Relaxed structures from a DFT study of Si on O's site in HfO2 (P21/c)

They can include metastable forms and reference structures, such as a clean host or a free molecule. Learned potentials proposed many of the starting structures, and made any amorphous part.

A periodic cell (Hf24O47Si, charge +4), relaxed in DD-RSH-CAM:
72
Lattice="5.9776 -5.1817 -5.2301 5.9776 5.1817 -5.2301 3.3847 0 10.4407" pbc="T T T"
O 8.458 0.862 -7.062
Hf 10.152 -0.219 -6.801
Hf 7.292 2.357 -6.31
O 9.009 -1.761 -6.032
O 10.742 1.26 -5.302
O 11.401 -1.195 -5.218
O 6.229 -1.275 -5.114
O 6.173 3.883 -5.123
O 7.948 1.779 -4.366
Hf 9.924 -2.21 -4.275
Hf 9.667 2.789 -4.106
O 8.021 -3.281 -3.912
Hf 6.869 0.176 -3.699
Hf 12.043 0.227 -3.712
O 8.709 -0.727 -3.539
O 5.303 1.317 -2.693
O 10.445 1.341 -2.701
O 5.389 -3.9 -2.644
O 10.985 -1.308 -2.572
O 5.729 -1.341 -2.498
O 5.793 3.835 -2.534
Si 8.452 -3.379 -2.313
O 12.798 0.914 -1.887
O 7.595 0.748 -1.756
O 2.441 0.871 -1.718
Hf 9.402 -0.145 -1.622
Hf 4.151 -0.177 -1.519
Hf 14.449 -0.237 -1.537
O 8.243 -2.076 -1.329
Hf 6.452 2.323 -1.106
Hf 6.14 -2.744 -1.007
O 3.028 -1.733 -0.76
O 8.161 3.404 -0.804
O 10.032 1.227 -0.117
O 10.326 -1.312 0.047
O 4.854 1.275 -0.047
O 5.306 -1.261 0.112
O 7.184 -3.458 0.639
O 12.366 1.647 0.771
O 7.156 1.72 0.798
Hf 8.924 -2.491 1.094
Hf 8.888 2.753 1.119
Hf 0.803 0.051 1.505
Hf 6.072 0.164 1.492
Hf 11.104 0.193 1.499
O 7.725 -0.908 1.669
O 12.812 -0.911 1.805
O 7.762 4.321 1.792
O 2.587 -0.826 1.892
O 9.547 -3.841 2.508
O 9.532 1.296 2.488
O 4.118 1.522 2.646
O 9.983 -1.351 2.703
O 4.93 -1.332 2.729
O 10.019 3.826 2.741
O 6.628 0.84 3.354
Hf 8.438 -0.194 3.682
Hf 3.463 -0.429 3.818
Hf 10.625 -2.738 4.089
Hf 5.639 -2.845 4.164
Hf 5.585 2.404 4.19
O 7.316 -1.711 4.438
O 7.266 3.459 4.431
O 9.244 -3.946 5.145
O 3.986 1.162 5.149
O 9.084 1.221 5.094
O 4.519 -1.345 5.386
O 6.275 1.705 6.035
Hf 8.04 -2.373 6.309
Hf 8.007 2.744 6.31
Hf 5.133 0.163 6.789
O 6.839 -0.885 7.063

A periodic cell (Hf24O47Si, charge +3, net moment 1 μB), relaxed in DD-RSH-CAM:
72
Lattice="5.9776 -5.1817 -5.2301 5.9776 5.1817 -5.2301 3.3847 0 10.4407" pbc="T T T"
O 8.457 0.907 -7.064
Hf 10.092 -0.139 -6.758
Hf 7.312 -2.766 -6.346
Hf 7.27 2.391 -6.308
O 9.073 -1.703 -6.022
O 10.722 1.304 -5.307
O 11.462 -1.252 -5.17
O 6.232 -1.259 -5.123
O 6.179 3.922 -5.098
O 8.07 -3.436 -4.408
O 7.991 1.755 -4.407
Hf 9.762 -2.354 -4.153
Hf 9.718 2.79 -4.134
Hf 6.87 0.195 -3.721
Hf 11.976 0.282 -3.675
O 8.608 -0.841 -3.455
O 5.503 -3.835 -2.707
O 10.392 1.347 -2.689
O 5.303 1.41 -2.744
O 10.895 -1.331 -2.555
O 5.739 -1.299 -2.499
O 6.045 4.035 -2.283
O 7.607 0.807 -1.804
O 12.718 0.848 -1.811
O 2.484 0.9 -1.843
Hf 14.437 -0.192 -1.578
Hf 4.143 -0.236 -1.549
Hf 9.347 -0.232 -1.547
Hf 6.378 2.166 -1.091
Hf 6.365 -2.72 -1.004
Si 6.92 4.826 -1.043
O 8.19 -1.85 -0.902
O 2.985 -1.684 -0.766
O 8.033 3.613 -0.809
O 4.861 1.219 -0.117
O 9.982 1.265 -0.105
O 5.332 -1.268 0.084
O 10.472 -1.251 0.069
O 7.207 1.707 0.751
O 12.336 1.691 0.788
O 7.095 -3.297 0.903
Hf 8.905 -2.387 1.059
Hf 8.912 2.792 1.121
Hf 0.926 0.221 1.364
Hf 6.069 0.189 1.499
Hf 11.115 0.211 1.487
O 12.945 -0.857 1.815
O 7.791 -0.82 1.752
O 7.731 4.349 1.757
O 2.645 -0.797 1.851
O 9.551 -3.838 2.459
O 4.455 1.33 2.478
O 9.563 1.346 2.481
O 4.993 -1.356 2.691
O 10.065 -1.321 2.698
O 10.017 3.852 2.705
O 6.729 0.85 3.384
Hf 3.614 -0.192 3.624
Hf 8.465 -0.216 3.673
Hf 5.574 2.403 4.09
Hf 5.608 -2.834 4.16
O 7.31 -1.723 4.419
O 7.299 3.439 4.357
O 9.16 -3.913 5.055
O 4.006 1.243 5.073
O 9.103 1.247 5.082
O 4.451 -1.285 5.29
O 6.282 1.719 5.973
Hf 7.958 2.746 6.207
Hf 8.054 -2.364 6.291
Hf 5.122 0.206 6.733
O 6.828 -0.885 7.019

A periodic cell (Hf24O47Si, charge +2), relaxed in DD-RSH-CAM:
72
Lattice="5.9776 -5.1817 -5.2301 5.9776 5.1817 -5.2301 3.3847 0 10.4407" pbc="T T T"
O 8.496 0.902 -7.062
Hf 10.157 -0.171 -6.701
Hf 7.302 -2.769 -6.353
Hf 7.297 2.382 -6.318
O 9.001 -1.686 -6.023
O 10.682 1.331 -5.308
O 6.224 -1.251 -5.113
O 11.253 -1.345 -5.081
O 6.186 3.913 -5.109
O 8.053 -3.453 -4.447
O 7.991 1.759 -4.416
Hf 9.723 -2.343 -4.125
Hf 9.739 2.78 -4.132
Hf 11.984 0.235 -3.778
Hf 6.861 0.223 -3.704
O 8.572 -0.834 -3.424
O 5.523 -3.828 -2.703
O 10.397 1.334 -2.708
O 5.309 1.452 -2.736
O 5.742 -1.283 -2.494
O 10.873 -1.324 -2.519
O 6.068 4.066 -2.253
O 12.723 0.834 -1.856
O 2.487 0.901 -1.857
O 7.606 0.869 -1.797
Hf 14.433 -0.19 -1.596
Hf 4.154 -0.225 -1.545
Hf 9.345 -0.202 -1.541
Hf 6.371 2.251 -1.059
Si 7.05 5.002 -1.148
Hf 6.369 -2.718 -0.998
O 8.187 -1.812 -0.883
O 2.998 -1.683 -0.789
O 8.059 3.676 -0.805
O 4.875 1.208 -0.125
O 10 1.28 -0.115
O 5.338 -1.263 0.081
O 10.483 -1.242 0.087
O 7.222 1.736 0.752
O 12.355 1.682 0.768
O 7.089 -3.268 0.916
Hf 8.902 -2.374 1.056
Hf 8.945 2.805 1.099
Hf 0.956 0.21 1.363
Hf 6.079 0.206 1.477
Hf 11.155 0.21 1.508
O 7.804 -0.792 1.742
O 7.739 4.331 1.746
O 12.972 -0.864 1.837
O 2.687 -0.808 1.795
O 9.552 -3.84 2.442
O 4.472 1.333 2.464
O 9.588 1.351 2.475
O 5.026 -1.37 2.667
O 10.054 -1.319 2.699
O 10.03 3.855 2.69
O 6.729 0.856 3.38
Hf 3.643 -0.192 3.597
Hf 8.466 -0.209 3.671
Hf 5.633 -2.855 4.122
Hf 5.569 2.417 4.086
O 7.327 -1.734 4.399
O 7.294 3.45 4.356
O 9.143 -3.919 5.048
O 4.01 1.25 5.06
O 9.106 1.249 5.077
O 4.49 -1.278 5.276
O 6.288 1.727 5.967
Hf 7.968 2.758 6.199
Hf 8.069 -2.369 6.291
Hf 5.136 0.211 6.721
O 6.847 -0.874 7.002

A periodic cell (Hf24O47Si, charge +1, net moment 1 μB), relaxed in DD-RSH-CAM:
72
Lattice="5.9776 -5.1817 -5.2301 5.9776 5.1817 -5.2301 3.3847 0 10.4407" pbc="T T T"
O 8.493 0.886 -7.05
Hf 10.214 -0.194 -6.746
Hf 7.297 -2.777 -6.331
Hf 7.307 2.38 -6.324
Si 13.261 -0.058 -6.157
O 8.999 -1.707 -6.035
O 10.695 1.32 -5.315
O 6.213 -1.253 -5.116
O 11.241 -1.338 -5.11
O 6.231 3.935 -5.135
O 8.019 -3.451 -4.396
O 7.986 1.773 -4.392
Hf 9.723 -2.354 -4.138
Hf 9.735 2.788 -4.129
Hf 11.986 0.227 -3.771
Hf 6.86 0.21 -3.713
O 8.579 -0.839 -3.431
O 5.415 -3.83 -2.726
O 5.28 1.324 -2.743
O 10.386 1.327 -2.712
O 5.745 -1.32 -2.505
O 10.881 -1.322 -2.518
O 5.819 3.821 -2.501
O 12.73 0.828 -1.851
O 7.582 0.842 -1.797
O 2.475 0.884 -1.833
Hf 4.164 -0.222 -1.553
Hf 14.461 -0.194 -1.588
Hf 9.331 -0.208 -1.546
Hf 6.343 2.279 -1.117
Hf 6.332 -2.716 -1.015
O 8.172 -1.83 -0.89
O 8.036 3.576 -0.894
O 3.017 -1.704 -0.79
O 4.855 1.219 -0.131
O 9.98 1.289 -0.133
O 5.339 -1.246 0.064
O 10.463 -1.225 0.083
O 7.202 1.754 0.74
O 12.319 1.702 0.761
O 7.051 -3.221 0.946
Hf 8.889 -2.375 1.051
Hf 8.934 2.799 1.075
Hf 0.928 0.177 1.452
Hf 6.089 0.224 1.458
Hf 11.14 0.214 1.514
O 7.819 -0.765 1.727
O 12.874 -0.851 1.804
O 2.7 -0.779 1.815
O 7.732 4.304 1.762
O 9.551 -3.842 2.438
O 4.506 1.35 2.459
O 9.572 1.359 2.474
O 5.05 -1.392 2.641
O 10.036 -1.33 2.707
O 10.04 3.852 2.677
O 6.735 0.861 3.384
Hf 3.711 -0.15 3.615
Hf 8.47 -0.201 3.676
Hf 5.626 -2.862 4.102
Hf 5.629 2.45 4.12
O 7.317 -1.73 4.382
O 7.336 3.473 4.403
O 9.127 -3.921 5.063
O 4.105 1.295 5.076
O 9.123 1.258 5.08
O 4.486 -1.257 5.272
O 6.347 1.747 6.009
Hf 8.05 -2.382 6.282
Hf 8.044 2.812 6.288
Hf 5.161 0.237 6.721
O 6.841 -0.883 7.003

A periodic cell (Hf24O47Si), relaxed in DD-RSH-CAM:
72
Lattice="5.9776 -5.1817 -5.2301 5.9776 5.1817 -5.2301 3.3847 0 10.4407" pbc="T T T"
O 8.497 0.879 -7.049
Hf 10.271 -0.187 -6.773
Hf 7.312 -2.78 -6.322
Hf 7.319 2.376 -6.323
Si 13.272 -0.001 -6.187
O 9.013 -1.707 -6.034
O 10.689 1.322 -5.309
O 11.272 -1.324 -5.124
O 6.214 -1.25 -5.123
O 6.236 3.936 -5.138
O 8.016 -3.441 -4.38
O 7.989 1.77 -4.384
Hf 9.737 -2.346 -4.149
Hf 9.744 2.798 -4.123
Hf 12.027 0.248 -3.772
Hf 6.865 0.198 -3.712
O 8.583 -0.848 -3.423
O 5.301 -3.825 -2.784
O 5.282 1.272 -2.749
O 10.386 1.325 -2.709
O 5.743 3.723 -2.572
O 5.762 -1.352 -2.507
O 10.886 -1.319 -2.523
O 7.584 0.832 -1.795
O 12.734 0.815 -1.825
O 2.485 0.881 -1.827
Hf 4.186 -0.238 -1.553
Hf 14.478 -0.201 -1.57
Hf 9.336 -0.212 -1.542
Hf 6.347 2.286 -1.133
Hf 6.347 -2.772 -1.005
O 8.169 -1.83 -0.867
O 8.009 3.57 -0.919
O 3.021 -1.708 -0.788
O 4.855 1.223 -0.131
O 9.969 1.296 -0.143
O 5.339 -1.242 0.055
O 10.462 -1.219 0.082
O 7.195 1.755 0.739
O 12.296 1.718 0.75
O 6.978 -3.127 1.057
Hf 8.866 -2.381 1.057
Hf 8.924 2.804 1.066
Hf 0.921 0.178 1.5
Hf 6.081 0.221 1.459
Hf 11.146 0.216 1.516
O 7.838 -0.731 1.716
O 12.85 -0.86 1.786
O 2.702 -0.771 1.816
O 7.731 4.283 1.798
O 9.55 -3.854 2.434
O 4.509 1.359 2.461
O 9.572 1.365 2.472
O 5.042 -1.384 2.644
O 10.03 -1.343 2.708
O 10.051 3.849 2.68
O 6.742 0.87 3.38
Hf 3.697 -0.12 3.65
Hf 8.475 -0.198 3.668
Hf 5.62 -2.86 4.083
Hf 5.636 2.456 4.118
O 7.311 -1.721 4.362
O 7.341 3.471 4.408
O 9.129 -3.909 5.054
O 4.142 1.317 5.086
O 9.132 1.253 5.075
O 4.477 -1.247 5.28
O 6.36 1.729 6.009
Hf 8.044 -2.384 6.271
Hf 8.05 2.798 6.282
Hf 5.166 0.238 6.727
O 6.842 -0.89 7.008

A periodic cell (Hf24O47Si, charge -1, net moment 1 μB), relaxed in DD-RSH-CAM:
72
Lattice="5.9776 -5.1817 -5.2301 5.9776 5.1817 -5.2301 3.3847 0 10.4407" pbc="T T T"
O 8.49 0.877 -7.046
Hf 10.274 -0.172 -6.757
Hf 7.298 -2.766 -6.319
Hf 7.327 2.387 -6.329
O 9.004 -1.696 -6.039
O 10.661 1.353 -5.321
O 11.249 -1.307 -5.117
O 6.21 -1.243 -5.131
O 6.226 3.938 -5.132
O 8.016 -3.434 -4.399
O 7.979 1.788 -4.378
Hf 9.749 -2.367 -4.151
Hf 9.74 2.796 -4.107
Hf 12.05 0.222 -3.814
Hf 6.863 0.208 -3.714
O 8.583 -0.852 -3.439
O 5.263 -3.786 -2.786
O 5.302 1.319 -2.749
O 10.393 1.294 -2.72
O 5.764 3.77 -2.562
O 10.883 -1.352 -2.524
O 5.733 -1.287 -2.538
O 7.551 0.762 -1.788
O 12.738 0.802 -1.843
O 2.475 0.899 -1.822
Hf 14.474 -0.216 -1.566
Hf 4.178 -0.163 -1.544
Hf 9.337 -0.229 -1.549
Hf 6.262 -2.649 -1.05
Hf 6.48 2.356 -1.121
Si 7.289 -4.897 -1.018
O 8.361 3.176 -0.958
O 8.136 -1.782 -0.851
O 3.033 -1.696 -0.807
O 10.034 1.207 -0.118
O 4.88 1.279 -0.14
O 10.457 -1.271 0.086
O 5.284 -1.176 0.098
O 12.305 1.713 0.755
O 7.169 1.772 0.79
O 6.982 -3.153 1.027
Hf 8.932 2.781 1.027
Hf 8.842 -2.381 1.051
Hf 0.922 0.198 1.516
Hf 6.041 0.238 1.484
Hf 11.143 0.197 1.514
O 7.812 -0.736 1.728
O 12.86 -0.858 1.792
O 2.69 -0.77 1.791
O 7.751 4.263 1.799
O 9.538 -3.849 2.443
O 4.478 1.317 2.481
O 9.58 1.348 2.472
O 5.037 -1.419 2.651
O 10.024 -1.338 2.701
O 10.063 3.856 2.695
O 6.739 0.858 3.403
Hf 3.623 -0.237 3.697
Hf 8.472 -0.193 3.662
Hf 5.615 -2.884 4.078
Hf 5.606 2.42 4.126
O 7.317 -1.741 4.347
O 7.321 3.461 4.41
O 9.125 -3.909 5.06
O 4.104 1.275 5.093
O 9.129 1.26 5.071
O 4.555 -1.265 5.317
O 6.344 1.736 6.02
Hf 8.019 -2.366 6.261
Hf 8.05 2.805 6.289
Hf 5.148 0.234 6.727
O 6.845 -0.855 7.005

A periodic cell (Hf24O47Si, charge -2), relaxed in DD-RSH-CAM:
72
Lattice="5.9776 -5.1817 -5.2301 5.9776 5.1817 -5.2301 3.3847 0 10.4407" pbc="T T T"
O 8.492 0.906 -7.082
Hf 10.152 -0.243 -6.74
Hf 7.299 -2.799 -6.364
Hf 7.301 2.381 -6.352
O 9.002 -1.719 -5.994
O 10.699 1.234 -5.323
O 11.33 -1.264 -5.124
O 6.203 3.957 -5.126
O 6.211 -1.303 -5.047
O 8.21 -3.729 -4.72
O 8.002 1.747 -4.49
Hf 9.744 -2.488 -4.105
Hf 9.698 2.763 -4.096
Hf 6.93 -4.878 -3.667
Hf 6.863 0.25 -3.724
Hf 11.908 0.151 -3.692
O 8.609 -0.775 -3.513
O 5.306 1.396 -2.78
O 5.294 -3.846 -2.665
O 10.389 1.271 -2.709
O 10.936 -1.359 -2.519
O 5.674 -1.222 -2.468
O 5.797 3.918 -2.494
O 2.523 0.978 -1.969
O 7.672 1.026 -1.954
Si 8.331 -3.243 -1.917
O 12.746 0.841 -1.834
Hf 14.458 -0.202 -1.555
Hf 9.198 -0.328 -1.546
Hf 4.143 -0.132 -1.51
Hf 11.564 2.272 -1.084
Hf 6.458 2.423 -1.138
Hf 6.149 -2.644 -1.019
O 2.983 -1.666 -0.793
O 8.166 3.559 -0.772
O 7.645 -1.018 -0.36
O 4.956 1.297 -0.229
O 9.997 1.172 -0.138
O 10.373 -1.363 0.072
O 5.142 -1.204 0.18
O 7.267 1.706 0.712
O 6.963 -3.436 0.821
Hf 8.746 -2.508 0.818
O 12.323 1.624 0.784
Hf 8.917 2.817 1.073
Hf 6.283 0.094 1.393
Hf 11.07 0.148 1.506
O 12.811 -0.922 1.81
O 7.722 4.304 1.802
O 2.555 -0.945 1.914
O 7.798 -1.107 2.021
O 4.762 1.176 2.335
O 9.528 -3.822 2.429
O 9.573 1.343 2.457
O 4.993 -1.462 2.712
O 10.026 3.874 2.706
O 10.159 -1.245 2.82
O 6.907 0.865 3.339
Hf 3.542 -0.353 3.667
Hf 8.507 -0.292 3.744
Hf 5.614 2.304 4.04
O 7.291 3.471 4.382
O 7.266 -1.73 4.513
O 9.14 -3.899 5.114
O 4.195 1.084 5.107
O 9.154 1.247 5.079
O 4.544 -1.376 5.355
O 6.402 1.675 5.927
Hf 7.996 -2.387 6.333
Hf 8.039 2.833 6.262
Hf 5.167 0.215 6.71
O 6.81 -0.914 7.057

A periodic cell (Hf24O47Si, charge -3, net moment 1 μB), relaxed in DD-RSH-CAM:
72
Lattice="5.9776 -5.1817 -5.2301 5.9776 5.1817 -5.2301 3.3847 0 10.4407" pbc="T T T"
O 8.494 0.911 -7.072
Hf 10.178 -0.234 -6.743
Hf 7.303 -2.8 -6.361
Hf 7.296 2.385 -6.343
O 9.018 -1.719 -6.002
O 10.648 1.218 -5.288
O 11.336 -1.289 -5.123
O 6.194 3.953 -5.134
O 6.21 -1.299 -5.05
O 8.205 -3.701 -4.709
O 7.991 1.752 -4.478
Hf 9.75 -2.482 -4.111
Hf 9.706 2.759 -4.102
Hf 6.858 0.243 -3.721
Hf 11.918 0.155 -3.712
Hf 6.953 -4.839 -3.564
O 8.607 -0.787 -3.514
O 5.298 1.375 -2.785
O 5.21 -3.826 -2.702
O 10.388 1.283 -2.7
O 10.963 -1.336 -2.529
O 5.677 -1.24 -2.477
O 5.777 3.874 -2.511
O 2.528 0.968 -1.961
O 7.666 1.012 -1.955
Si 8.364 -3.248 -1.901
O 12.74 0.831 -1.825
Hf 9.22 -0.334 -1.555
Hf 4.154 -0.155 -1.518
Hf 14.468 -0.192 -1.545
Hf 11.561 2.271 -1.087
Hf 6.453 2.405 -1.138
Hf 6.156 -2.709 -1.025
O 2.977 -1.666 -0.79
O 8.17 3.514 -0.768
O 7.662 -1.046 -0.4
O 4.954 1.279 -0.231
O 9.991 1.179 -0.13
O 10.408 -1.343 0.089
O 5.144 -1.218 0.17
Hf 8.735 -2.517 0.749
O 7.262 1.696 0.723
O 12.306 1.641 0.78
O 6.931 -3.388 0.874
Hf 8.916 2.81 1.075
Hf 6.27 0.083 1.401
Hf 11.074 0.151 1.517
O 12.813 -0.913 1.801
O 7.738 4.326 1.783
O 2.552 -0.958 1.933
O 7.839 -1.065 1.985
O 4.774 1.202 2.33
O 9.536 -3.817 2.429
O 9.57 1.351 2.467
O 5.009 -1.443 2.705
O 10.028 3.877 2.706
O 10.184 -1.225 2.852
O 6.894 0.854 3.353
Hf 3.518 -0.367 3.666
Hf 8.509 -0.292 3.736
Hf 5.604 2.317 4.038
O 7.295 3.466 4.368
O 7.266 -1.735 4.488
O 9.133 -3.885 5.108
O 4.177 1.096 5.106
O 9.15 1.242 5.081
O 4.54 -1.368 5.355
O 6.393 1.683 5.927
Hf 8 -2.386 6.324
Hf 8.046 2.839 6.258
Hf 5.164 0.225 6.713
O 6.805 -0.911 7.048

A periodic cell (Hf24O47Si, charge -4), relaxed in DD-RSH-CAM:
72
Lattice="5.9776 -5.1817 -5.2301 5.9776 5.1817 -5.2301 3.3847 0 10.4407" pbc="T T T"
O 8.502 0.915 -7.065
Hf 10.226 -0.219 -6.743
Hf 7.309 -2.803 -6.359
Hf 7.29 2.386 -6.335
O 9.033 -1.717 -6.011
O 10.602 1.22 -5.256
O 6.178 3.932 -5.164
O 6.21 -1.298 -5.054
O 11.333 -1.321 -5.123
O 8.184 -3.667 -4.693
O 7.975 1.757 -4.467
Hf 9.744 -2.477 -4.117
Hf 9.705 2.758 -4.1
Hf 6.85 0.236 -3.717
Hf 11.931 0.163 -3.747
O 8.6 -0.798 -3.51
Hf 6.979 -4.797 -3.445
O 5.291 1.364 -2.787
O 5.157 -3.808 -2.73
O 10.384 1.287 -2.693
O 5.686 -1.25 -2.48
O 10.981 -1.317 -2.546
O 5.776 3.842 -2.534
O 2.532 0.955 -1.951
O 7.66 1.002 -1.956
Si 8.386 -3.249 -1.873
O 12.738 0.826 -1.829
Hf 9.24 -0.337 -1.562
Hf 4.164 -0.177 -1.521
Hf 14.474 -0.187 -1.544
Hf 11.559 2.264 -1.094
Hf 6.45 2.394 -1.141
Hf 6.183 -2.76 -1.013
O 2.971 -1.667 -0.787
O 8.186 3.46 -0.769
O 7.674 -1.057 -0.429
O 4.954 1.259 -0.231
O 9.991 1.18 -0.12
O 10.44 -1.324 0.101
O 5.141 -1.225 0.17
Hf 8.731 -2.509 0.706
O 7.257 1.69 0.731
O 12.298 1.65 0.772
O 6.915 -3.346 0.918
Hf 8.919 2.802 1.075
Hf 6.253 0.086 1.406
Hf 11.087 0.153 1.532
O 12.823 -0.907 1.796
O 7.754 4.338 1.759
O 2.547 -0.966 1.954
O 7.854 -1.029 1.96
O 4.776 1.22 2.327
O 9.549 -3.817 2.424
O 9.57 1.354 2.477
O 5.009 -1.436 2.707
O 10.033 3.875 2.699
O 10.19 -1.216 2.865
O 6.882 0.852 3.361
Hf 3.505 -0.379 3.675
Hf 8.504 -0.291 3.729
Hf 5.584 2.334 4.034
O 7.282 3.47 4.356
O 7.26 -1.734 4.469
O 9.117 -3.873 5.084
O 4.167 1.098 5.101
O 9.141 1.232 5.082
O 4.541 -1.364 5.358
O 6.384 1.69 5.929
Hf 8.049 2.845 6.248
Hf 8.005 -2.388 6.313
Hf 5.164 0.23 6.713
O 6.805 -0.912 7.042

A periodic cell (Hf24O47Si, charge +3, atomic moments summing to 0.6 μB), relaxed in r2SCAN:
72
Lattice="5.9776 -5.1817 -5.2301 5.9776 5.1817 -5.2301 3.3847 0 10.4407" pbc="T T T"
O 8.456 0.857 -7.035
Hf 10.17 -0.243 -6.792
Hf 7.309 -2.787 -6.288
Hf 7.305 2.371 -6.304
O 9.039 -1.755 -6.067
O 10.766 1.227 -5.319
O 11.367 -1.242 -5.172
O 6.235 -1.245 -5.095
O 6.222 3.94 -5.117
O 8.03 -3.409 -4.376
O 7.974 1.781 -4.369
Hf 9.773 -2.307 -4.191
Hf 9.707 2.786 -4.135
Hf 6.864 0.204 -3.691
Hf 12.03 0.205 -3.728
O 8.679 -0.701 -3.548
O 5.324 -3.875 -2.699
O 5.291 1.341 -2.698
O 10.428 1.327 -2.715
O 11.037 -1.293 -2.554
O 5.803 -1.351 -2.48
O 5.805 3.853 -2.525
O 7.713 -4.18 -1.815
O 12.78 0.894 -1.85
O 7.578 0.731 -1.716
O 2.491 0.836 -1.745
Si 8.843 -2.942 -1.592
Hf 14.485 -0.2 -1.557
Hf 9.407 -0.132 -1.626
Hf 4.224 -0.196 -1.491
Hf 6.422 2.355 -1.083
Hf 6.171 -2.789 -1.023
O 3.071 -1.754 -0.802
O 8.174 3.384 -0.845
O 4.866 1.258 -0.078
O 10.022 1.291 -0.129
O 5.351 -1.254 0.121
O 10.281 -1.244 0.076
O 7.141 -3.377 0.766
O 12.318 1.721 0.808
O 7.158 1.761 0.837
Hf 8.905 2.79 1.091
Hf 8.874 -2.37 1.236
Hf 0.878 0.204 1.478
Hf 6.006 0.241 1.523
Hf 11.102 0.228 1.518
O 2.597 -0.872 1.831
O 12.807 -0.889 1.776
O 7.707 -0.833 1.761
O 7.786 4.354 1.76
O 9.587 -3.854 2.469
O 4.297 1.347 2.536
O 9.531 1.334 2.492
O 4.94 -1.372 2.719
O 10.065 3.834 2.725
O 10.011 -1.321 2.753
O 6.693 0.874 3.405
Hf 3.417 -0.415 3.691
Hf 8.465 -0.179 3.713
Hf 5.649 -2.831 4.15
Hf 5.682 2.445 4.135
O 7.317 -1.701 4.426
O 7.327 3.486 4.417
O 3.754 1.435 4.903
O 9.128 -3.92 5.102
O 9.082 1.266 5.114
O 4.5 -1.18 5.339
O 6.216 1.748 6.013
Hf 8.061 -2.38 6.304
Hf 8.051 2.809 6.324
Hf 5.22 0.161 6.828
O 6.905 -0.861 7.05
